BaSrCuO2Te (P4mm)

BaSrCuO2Te was derived from Ba2CuO2Te (P4/mmm) by making a 1 + 1 superlattice of Ba and Sr (001) planes (on the ordered crystal's own axes).

PBE: plane-wave DFT (VASP), gave the structure
MACE-MPA-0: machine-learned potential, relaxed for itself

Computing times, on virtual CPUs of a shared server
Method | k-points | One run
PBE (VASP) | 9×9×5 | not given
r2SCAN+D3(BJ) (GPAW) | 9×9×5 | 4.1 min on 8 CPUs
MACE-MPA-0 | n/a | under 1 s on 1 CPU
One run is the wall time to compute the 6-atom cell from scratch, at fixed geometry with those k-points, plus any analysis of its bands, orbitals and charges, which differs between methods.

The density of states is a broadened average over interpolated bands, and can be 20% or more from the value at the Fermi level itself.

The crystal is tetragonal (P4mm). Its primitive cell in POSCAR format:
BaSrCuO2Te
1.0
4.0885 0 0
0 4.0885 0
0 0 7.6972
O Cu Te Sr Ba
2 1 1 1 1
Direct
0 0.5 0.5102
0.5 0 0.5102
0 0 0.5148
0 0 0.9796
0.5 0.5 0.7168
0.5 0.5 0.2684

Property | Method and value
Formation energy (eV/atom) | PBE gives −1.713, MACE-MPA-0 gives −1.803
Volume per atom (Å³) | PBE gives 21.44, MACE-MPA-0 gives 21.16
Bulk modulus (GPa) | MACE-MPA-0 gives 59
Density of states within 0.4 eV of E_F (states/eV per atom) | PBE gives 0.29

It has no band gap in PBE, and the states at the Fermi level are mainly Te p and Cu d.

At 0 K, MACE-MPA-0 finds no imaginary vibration in a supercell of 24 atoms.